Relaxed structures: CuCl

Films of CuCl with (110) faces were cut to different thicknesses. Each has the bulk's composition, and bare surfaces. The in-plane lattice was held at the bulk's, and all atoms relaxed.

The (110) surface of CuCl (F-43m), 3.8 Å film, relaxed in r2SCAN (VASP):
4
Lattice="5.358 0 0 0 3.7887 0 0 0 14.8779" pbc="T T F"
Cl 3.82 0 6.348
Cu 2.877 1.894 7.145
Cu 0.198 0 7.733
Cl 1.141 1.894 8.53

The (110) surface of CuCl (F-43m), 3.8 Å film, relaxed in PBEsol (GPAW):
4
Lattice="5.3115 0 0 0 3.7558 0 0 0 14.8779" pbc="T T F"
Cl 3.787 0 6.345
Cu 2.852 1.878 7.146
Cu 0.197 0 7.732
Cl 1.131 1.878 8.533

The (110) surface of CuCl (F-43m), 5.6 Å film, relaxed in r2SCAN (VASP):
6
Lattice="5.358 0 0 0 3.7887 0 0 0 16.7558" pbc="T T F"
Cl 4.035 0 6.228
Cu 3.108 1.894 7.134
Cu 4.609 0 8.378
Cl 1.199 1.894 8.378
Cu 3.108 1.894 9.622
Cl 4.035 0 10.528

The (110) surface of CuCl (F-43m), 7.5 Å film, relaxed in r2SCAN (VASP):
8
Lattice="5.358 0 0 0 3.7887 0 0 0 18.6337" pbc="T T F"
Cl 4.096 0 6.181
Cu 3.243 1.894 7.143
Cu 4.765 0 8.282
Cl 1.292 1.894 8.287
Cl 3.971 0 10.346
Cu 2.086 1.894 10.352
Cu 0.564 0 11.491
Cl 1.417 1.894 12.453

The (110) surface of CuCl (F-43m), 9.4 Å film, relaxed in r2SCAN (VASP):
10
Lattice="5.358 0 0 0 3.7887 0 0 0 20.5116" pbc="T T F"
Cl 3.932 0 6.251
Cu 3.21 1.894 7.27
Cu 5.042 0 8.181
Cl 1.229 1.894 8.39
Cl 4.01 0 10.256
Cu 2.651 1.894 10.256
Cl 1.229 1.894 12.122
Cu 5.042 0 12.33
Cu 3.21 1.894 13.242
Cl 3.932 0 14.261
